Crystal record: Gd2MoO2 (I4/mmm)

This crystal was modelled from Gd2BiO2 (I4/mmm) by replacing Bi by Mo.

Method
We optimised the atoms and lattice with plane-wave PBEsol in VASP, keeping the symmetry. We then ran MVS (VASP) on the result. For comparison we relaxed it with the machine-learned potential PET-OMat-S.

Computing times, on virtual CPUs of a shared AMD EPYC server
Method | k-points | One run
PBEsol (VASP) | 10×10×10 | not given
MVS (VASP) | 10×10×10 | not given
HSE06 (VASP) | 5×5×5 | not given
PET-OMat-S | n/a | under 1 s on 1 CPU
PBEsol+DMFT (w2dynamics) | 10×10×10 | 6.2 min on 8 CPUs
One run is the wall time to compute the 5-atom cell from scratch, at fixed geometry with those k-points, plus any analysis of its bands, orbitals and charges, which differs between methods. DMFT's k-points and times are for primitive cells, which can have fewer atoms, and one run covers its bands and all the iterations of its loop.

PBEsol: Without U the 4f levels lie too near the Fermi level. MVS: Without U the 4f levels lie too near the Fermi level. MVS is the meta-GGA “made very simple”, a forerunner of SCAN. The density of states is a broadened average over interpolated bands, and can be 20% or more from the value at the Fermi level itself. The spins were started parallel, and another order may lie lower.

Structure
{"space_group": "I4/mmm (No. 139)", "abc_angstrom": [3.886, 3.886, 12.575], "angles": [90, 90, 90], "sites": [["O", "4d", 0, 0.5, 0.25], ["Gd", "4e", 0, 0, 0.3401], ["Mo", "2a", 0, 0, 0]]}

Properties
Property | Method and value
Formation energy (eV/atom) | PBEsol gives −1.588
Spin moment per atom (μB) | PBEsol gives 3.57, MVS gives 3.60
Volume per atom (Å³) | PBEsol gives 18.99, PET-OMat-S gives 21.90
Bulk modulus (GPa) | PET-OMat-S gives 39
Density of states at E_F (states/eV per atom) | PBEsol gives 0.72, MVS gives 0.11

It has no band gap in PBEsol, and the states at the Fermi level are mainly Mo d. Dynamical mean-field theory (PBEsol+DMFT in w2dynamics; U = 3.7 eV and J = 0.53 eV on Mo d; a static U of 8 eV on O p; no 4f states) describes the paramagnet at 600 K. Such results depend on U and J, and some true Mott insulators stay metals. The paramagnet is a bad metal, in which d electrons of Mo scatter too strongly to form quasiparticles, so it has no mass enhancement. It has unscreened d moments of up to 4.1 μB.

Stability
At 0 K, PET-OMat-S finds it unstable, with imaginary vibration in a supercell of 20 atoms (down to 29i cm⁻¹).